Relaxed structures: Pd8Cu3

In Pd8Cu3, one Cu atom in 9 (next to 1 Cu and 11 Pd) was replaced by Co or Zn. All runs used one cell of 33 atoms, in which the atoms and the lattice relaxed.

Pd8Cu3 (C2/m), relaxed in PBEsol:
{"group": "C2/m", "cell": {"a": 8.566, "b": 3.777, "c": 9.694, "beta": 104.92}, "sites": [["Cu", "2a", 0, 0, 0], ["Cu", "4i", 0.0895, 0, 0.6343], ["Pd", "4i", 0.0443, 0.5, 0.8176], ["Pd", "4i", 0.1337, 0.5, 0.4551], ["Pd", "4i", 0.1838, 0, 0.2729], ["Pd", "4i", 0.2274, 0.5, 0.0907]]}

Co substituting for Cu (next to 1 Cu and 11 Pd) in Pd8Cu3 (C2/m), 1 in 9, spin-polarized, relaxed in PBEsol:
33
Lattice="4.2815 -5.6544 -0.0065 -4.2815 -5.6544 0.0065 2.4948 0 -9.3877" pbc="T T T"
Pd -0.068 -7.543 -8.535
Pd 4.216 -5.654 -8.539
Pd -0.068 -3.766 -8.535
Pd 1.658 -9.424 -7.67
Pd 1.658 -5.654 -7.68
Pd 1.658 -1.885 -7.67
Pd 3.381 -7.541 -6.822
Pd -0.895 -5.654 -6.826
Pd 3.381 -3.768 -6.822
Cu 0.814 -7.541 -5.954
Cu 5.096 -5.654 -5.965
Cu 0.814 -3.768 -5.954
Pd 2.505 -9.435 -5.109
Pd 2.499 -5.654 -5.113
Pd 2.505 -1.873 -5.109
Pd -0.001 -9.441 -4.273
Pd -0.015 -5.654 -4.269
Pd -0.001 -1.868 -4.273
Cu 1.679 -7.537 -3.436
Co -2.581 -5.654 -3.406
Cu 1.679 -3.772 -3.436
Pd -0.898 -7.538 -2.566
Pd 3.396 -5.654 -2.565
Pd -0.898 -3.771 -2.566
Pd 0.836 -9.425 -1.723
Pd 0.837 -5.654 -1.712
Pd 0.836 -1.883 -1.723
Pd 2.562 -7.54 -0.853
Pd -1.725 -5.654 -0.855
Pd 2.562 -3.769 -0.853
Cu 0.001 -7.539 -0.001
Cu 0.001 -3.77 -0.001
Cu 0 0 0

Zn substituting for Cu (next to 1 Cu and 11 Pd) in Pd8Cu3 (C2/m), 1 in 9, relaxed in PBEsol:
33
Lattice="4.2926 -5.658 -0.0015 -4.2926 -5.658 0.0015 2.4904 0 -9.3908" pbc="T T T"
Cu 2.492 -7.543 -9.389
Cu -1.8 -5.658 -9.388
Cu 2.492 -3.773 -9.389
Pd -0.074 -7.546 -8.536
Pd 4.215 -5.658 -8.546
Pd -0.074 -3.77 -8.536
Pd 1.659 -9.429 -7.681
Pd 1.658 -5.658 -7.671
Pd 1.659 -1.887 -7.681
Pd 3.391 -7.544 -6.831
Pd -0.903 -5.658 -6.83
Pd 3.391 -3.772 -6.831
Cu 0.813 -7.545 -5.958
Cu 5.098 -5.658 -5.985
Cu 0.813 -3.771 -5.958
Pd 2.503 -9.434 -5.119
Pd 2.51 -5.658 -5.117
Pd 2.503 -1.882 -5.119
Pd -0.017 -9.431 -4.277
Pd -0.005 -5.658 -4.278
Pd -0.017 -1.885 -4.277
Cu 1.677 -7.547 -3.434
Zn -2.616 -5.658 -3.417
Cu 1.677 -3.769 -3.434
Pd -0.901 -7.548 -2.562
Pd 3.382 -5.658 -2.561
Pd -0.901 -3.768 -2.562
Pd 0.833 -9.43 -1.707
Pd 0.829 -5.658 -1.714
Pd 0.833 -1.886 -1.707
Pd 2.567 -7.543 -0.85
Pd -1.719 -5.658 -0.836
Pd 2.567 -3.773 -0.85
